Relaxed structures: Na3LuCl6

Films of Na3LuCl6 were cut with (10-10) or (11-20) faces. Each has the bulk's composition, and bare surfaces. Indices refer to the conventional cell of the ordered crystal (R-3). The in-plane lattice was held at the bulk's, and all atoms relaxed.

The (10-10) surface of Na3LuCl6 (R-3), 8.1 Å film, relaxed in PBEsol (GPAW):
40
Lattice="18.1228 0 0 0 6.9996 0 0 0 19.7073" pbc="T T F"
Cl 16.032 2.181 6.161
Cl 12.144 2.11 6.319
Cl 7.959 5.3 6.524
Cl 12.802 5.498 6.616
Cl 1.517 6.187 6.759
Na 10.247 4.048 6.942
Na 0.076 3.895 7.046
Lu 14.117 3.453 7.228
Na 6.208 3.529 7.31
Cl 4.757 1.239 7.428
Na 17.332 0.333 7.892
Cl 15.983 4.987 8.142
Na 6.986 6.831 8.431
Na 11.913 0.335 8.539
Cl 1.284 2.116 8.659
Cl 8.307 2.326 8.749
Lu 2.904 0.062 8.76
Cl 4.569 5.088 8.889
Cl 13.676 2.334 9.371
Cl 10.829 4.807 9.516
Cl 1.253 5.692 10.191
Cl 16.529 1.166 10.337
Cl 7.513 5.411 10.818
Lu 9.178 3.438 10.948
Cl 3.775 1.174 10.958
Cl 10.798 1.384 11.049
Na 0.169 3.165 11.169
Na 5.095 3.669 11.277
Cl 14.221 5.512 11.565
Na 12.872 3.166 11.815
Cl 7.325 2.26 12.279
Na 5.874 6.97 12.397
Lu 16.088 0.047 12.479
Na 12.006 6.605 12.661
Na 1.835 6.451 12.765
Cl 10.564 4.312 12.948
Cl 17.403 5.002 13.092
Cl 4.123 5.199 13.184
Cl 18.061 1.39 13.388
Cl 14.173 1.319 13.546

The (11-20) surface of Na3LuCl6 (R-3), 14.0 Å film, relaxed in PBEsol (GPAW):
40
Lattice="10.0906 0.0007 0 -0.3801 7.2581 0 0 0 26.4151" pbc="T T F"
Cl 5.038 1.013 6.731
Cl 0.716 5.744 6.834
Cl 7.617 4.328 7.135
Na 6.856 7.088 7.58
Na 2.733 0.4 7.841
Na 5.112 3.351 7.913
Lu 9.873 3.894 8.206
Cl 9.312 1.419 8.575
Cl 2.238 3.156 8.623
Cl 5.351 5.765 9.507
Cl 5.514 2.161 10.394
Cl 9.325 4.839 10.404
Cl 2.613 0.08 10.58
Na 9.991 0.219 11.242
Na 2.914 2.929 11.356
Na 6.812 4.317 11.509
Lu 4.605 7.162 11.547
Cl 7.062 7.112 12.322
Cl 4.223 4.92 12.717
Cl 0.658 2.365 12.836
Cl 4.197 1.265 13.579
Cl 0.252 5.968 13.698
Cl 7.503 3.776 14.093
Lu -0.129 3.725 14.868
Na 7.753 6.571 14.906
Na 1.942 0.701 15.06
Na 4.955 3.411 15.173
Cl 2.243 3.55 15.835
Cl 9.432 1.47 16.021
Cl 5.241 6.05 16.011
Cl 9.215 5.124 16.908
Cl 2.617 0.474 17.792
Cl 5.634 2.212 17.84
Lu 4.692 6.995 18.209
Na 9.834 0.279 18.503
Na 2.122 3.229 18.574
Na 7.709 3.8 18.836
Cl 6.949 6.56 19.28
Cl 3.759 5.144 19.581
Cl 9.908 2.617 19.684
